Relaxed structures: ZnSb

Films of ZnSb with (010) faces were cut to different thicknesses. Each has the bulk's composition, and bare surfaces. The in-plane lattice was held at the bulk's, and all atoms relaxed.

The (010) surface of ZnSb (Pbca), 3.8 Å film, relaxed in PBEsol (VASP):
8
Lattice="8.0579 0 0 0 6.1513 0 0 0 14.6152" pbc="T T F"
Sb 0.477 0.858 6.244
Sb 3.552 3.934 6.244
Zn 2.86 0.407 7.156
Zn 1.169 3.483 7.156
Zn 6.889 2.669 7.459
Zn 5.198 5.744 7.459
Sb 4.506 2.218 8.372
Sb 7.58 5.293 8.372

The (010) surface of ZnSb (Pbca), 7.7 Å film, relaxed in PBEsol (VASP):
16
Lattice="8.0579 0 0 0 6.1513 0 0 0 18.4571" pbc="T T F"
Sb 0.873 1.014 6.373
Sb 3.156 4.09 6.373
Zn 7.151 2.686 7.354
Zn 4.936 5.762 7.354
Sb 4.675 2.258 7.936
Sb 7.411 5.334 7.936
Zn 2.608 0.193 8.177
Zn 1.421 3.268 8.177
Zn 6.637 0.193 10.28
Zn 5.45 3.268 10.28
Sb 0.646 2.258 10.521
Sb 3.383 5.334 10.521
Zn 3.122 2.686 11.103
Zn 0.907 5.762 11.103
Sb 4.902 1.014 12.084
Sb 7.185 4.09 12.084

The (010) surface of ZnSb (Pbca), 11.5 Å film, relaxed in PBEsol (VASP):
24
Lattice="8.0579 0 0 0 6.1513 0 0 0 22.2991" pbc="T T F"
Sb 0.865 0.872 6.324
Sb 3.164 3.948 6.324
Zn 7.138 2.532 7.329
Zn 4.948 5.607 7.329
Sb 4.668 2.129 7.932
Sb 7.419 5.205 7.932
Zn 2.601 0.043 8.118
Zn 1.428 3.119 8.118
Zn 7.111 0.237 10.265
Zn 4.976 3.312 10.265
Sb 0.941 2.197 10.569
Sb 3.088 5.273 10.569
Sb 4.97 0.878 11.73
Sb 7.117 3.954 11.73
Zn 3.082 2.839 12.034
Zn 0.947 5.915 12.034
Zn 6.63 3.032 14.181
Zn 5.457 6.108 14.181
Sb 0.639 0.947 14.367
Sb 3.39 4.022 14.367
Zn 3.11 0.544 14.97
Zn 0.919 3.62 14.97
Sb 4.894 2.203 15.975
Sb 7.193 5.279 15.975
